Relaxed structures: ZnGeAs2

In ZnGeAs2, one Ge atom in 8 was replaced by Ni, Se or Ta. All runs used one cell of 32 atoms, in which the atoms and the lattice relaxed.

Ni substituting for Ge in ZnGeAs2 (I-42d), 1 in 8, relaxed in r2SCAN:
{"group": "I-4", "cell": {"a": 8.017, "c": 22.089}, "sites": [["As", "8g", 0, 0.2484, 0.0636], ["As", "8g", 0.0007, 0.7509, 0.3121], ["As", "8g", 0.0012, 0.2508, 0.563], ["As", "8g", 0.0013, 0.2633, 0.8074], ["Ge", "2a", 0, 0, 0], ["Ge", "2b", 0, 0, 0.5], ["Ge", "2c", 0, 0.5, 0.25], ["Ge", "8g", 0.2442, 0.7498, 0.8726], ["Ni", "2d", 0, 0.5, 0.75], ["Zn", "4e", 0, 0, 0.2478], ["Zn", "4f", 0, 0.5, 0.0007], ["Zn", "8g", 0.2469, 0.2507, 0.8735]]}

Ni substituting for Ge in ZnGeAs2 (I-42d), 1 in 8, relaxed in PBEsol:
{"group": "I-4", "cell": {"a": 7.993, "c": 22.024}, "sites": [["As", "8g", 0, 0.7526, 0.312], ["As", "8g", 0.0001, 0.748, 0.5631], ["As", "8g", 0.0006, 0.7503, 0.0636], ["As", "8g", 0.0035, 0.2647, 0.807], ["Ge", "2a", 0, 0, 0], ["Ge", "2b", 0, 0, 0.5], ["Ge", "2c", 0, 0.5, 0.25], ["Ge", "8g", 0.2431, 0.7496, 0.8724], ["Ni", "2d", 0, 0.5, 0.75], ["Zn", "4e", 0, 0, 0.247], ["Zn", "4f", 0, 0.5, 0.0007], ["Zn", "8g", 0.2473, 0.2502, 0.8736]]}

Ni substituting for Ge in ZnGeAs2 (I-42d), 1 in 8, relaxed in r2SCAN+rVV10:
{"group": "I-4", "cell": {"a": 7.987, "c": 21.991}, "sites": [["As", "8g", 0.0001, 0.7514, 0.0636], ["As", "8g", 0.0005, 0.7512, 0.3121], ["As", "8g", 0.001, 0.2511, 0.563], ["As", "8g", 0.0017, 0.2633, 0.8073], ["Ge", "2a", 0, 0, 0], ["Ge", "2b", 0, 0, 0.5], ["Ge", "2c", 0, 0.5, 0.25], ["Ge", "8g", 0.2439, 0.7499, 0.8726], ["Ni", "2d", 0, 0.5, 0.75], ["Zn", "4e", 0, 0, 0.2477], ["Zn", "4f", 0, 0.5, 0.0008], ["Zn", "8g", 0.2468, 0.2507, 0.8735]]}

Se substituting for Ge in ZnGeAs2 (I-42d), 1 in 8, relaxed in r2SCAN:
{"group": "I-4", "cell": {"a": 8.052, "c": 22.579}, "sites": [["As", "8g", 0, 0.2324, 0.8173], ["As", "8g", 0.0006, 0.7466, 0.0598], ["As", "8g", 0.001, 0.7479, 0.3129], ["As", "8g", 0.0024, 0.2471, 0.5635], ["Ge", "2a", 0, 0, 0], ["Ge", "2b", 0, 0, 0.5], ["Ge", "2c", 0, 0.5, 0.25], ["Ge", "8g", 0.2445, 0.2519, 0.1238], ["Se", "2d", 0, 0.5, 0.75], ["Zn", "4e", 0, 0, 0.2518], ["Zn", "4f", 0, 0.5, 0.5036], ["Zn", "8g", 0.2464, 0.2521, 0.3767]]}

Se substituting for Ge in ZnGeAs2 (I-42d), 1 in 8, relaxed in PBEsol:
{"group": "I-4", "cell": {"a": 8.029, "c": 22.517}, "sites": [["As", "8g", 0.0001, 0.7487, 0.313], ["As", "8g", 0.0012, 0.2485, 0.5634], ["As", "8g", 0.0015, 0.7459, 0.0601], ["As", "8g", 0.0019, 0.2318, 0.8167], ["Ge", "2a", 0, 0, 0], ["Ge", "2b", 0, 0, 0.5], ["Ge", "2c", 0, 0.5, 0.25], ["Ge", "8g", 0.2448, 0.2511, 0.124], ["Se", "2d", 0, 0.5, 0.75], ["Zn", "4e", 0, 0, 0.2524], ["Zn", "4f", 0, 0.5, 0.5033], ["Zn", "8g", 0.2464, 0.252, 0.3767]]}

Se substituting for Ge in ZnGeAs2 (I-42d), 1 in 8, relaxed in r2SCAN+rVV10:
{"group": "I-4", "cell": {"a": 8.019, "c": 22.487}, "sites": [["As", "8g", 0.0004, 0.2319, 0.8172], ["As", "8g", 0.0008, 0.7479, 0.3129], ["As", "8g", 0.0008, 0.7463, 0.0598], ["As", "8g", 0.0023, 0.2472, 0.5635], ["Ge", "2a", 0, 0, 0], ["Ge", "2b", 0, 0, 0.5], ["Ge", "2c", 0, 0.5, 0.25], ["Ge", "8g", 0.2444, 0.2518, 0.1238], ["Se", "2d", 0, 0.5, 0.75], ["Zn", "4e", 0, 0, 0.2521], ["Zn", "4f", 0, 0.5, 0.5037], ["Zn", "8g", 0.2463, 0.2521, 0.3767]]}

Ta substituting for Ge in ZnGeAs2 (I-42d), 1 in 8, spin-polarized, relaxed in r2SCAN:
{"group": "I-4", "cell": {"a": 8.032, "c": 22.55}, "sites": [["As", "8g", 0.0016, 0.2467, 0.5635], ["As", "8g", 0.0021, 0.2513, 0.3123], ["As", "8g", 0.0025, 0.7465, 0.0601], ["As", "8g", 0.0067, 0.7512, 0.8147], ["Ge", "2a", 0, 0, 0], ["Ge", "2b", 0, 0, 0.5], ["Ge", "2c", 0, 0.5, 0.25], ["Ge", "8g", 0.2441, 0.2558, 0.1235], ["Ta", "2d", 0, 0.5, 0.75], ["Zn", "4e", 0, 0, 0.2501], ["Zn", "4f", 0, 0.5, 0.5035], ["Zn", "8g", 0.2474, 0.7505, 0.1245]]}

Ta substituting for Ge in ZnGeAs2 (I-42d), 1 in 8, spin-polarized, relaxed in PBEsol:
{"group": "I-4", "cell": {"a": 8.009, "c": 22.488}, "sites": [["As", "8g", 0.0003, 0.248, 0.5636], ["As", "8g", 0.0033, 0.2502, 0.3123], ["As", "8g", 0.0044, 0.7456, 0.0602], ["As", "8g", 0.0058, 0.7514, 0.814], ["Ge", "2a", 0, 0, 0], ["Ge", "2b", 0, 0, 0.5], ["Ge", "2c", 0, 0.5, 0.25], ["Ge", "8g", 0.244, 0.2558, 0.1235], ["Ta", "2d", 0, 0.5, 0.75], ["Zn", "4e", 0, 0, 0.2504], ["Zn", "4f", 0, 0.5, 0.5035], ["Zn", "8g", 0.2479, 0.751, 0.1248]]}

Ta substituting for Ge in ZnGeAs2 (I-42d), 1 in 8, spin-polarized, relaxed in r2SCAN+rVV10:
{"group": "I-4", "cell": {"a": 7.999, "c": 22.466}, "sites": [["As", "8g", 0.0015, 0.2467, 0.5636], ["As", "8g", 0.0024, 0.2511, 0.3123], ["As", "8g", 0.0031, 0.7461, 0.06], ["As", "8g", 0.0068, 0.7517, 0.8148], ["Ge", "2a", 0, 0, 0], ["Ge", "2b", 0, 0, 0.5], ["Ge", "2c", 0, 0.5, 0.25], ["Ge", "8g", 0.2437, 0.2562, 0.1234], ["Ta", "2d", 0, 0.5, 0.75], ["Zn", "4e", 0, 0, 0.2501], ["Zn", "4f", 0, 0.5, 0.5038], ["Zn", "8g", 0.2475, 0.7507, 0.1245]]}
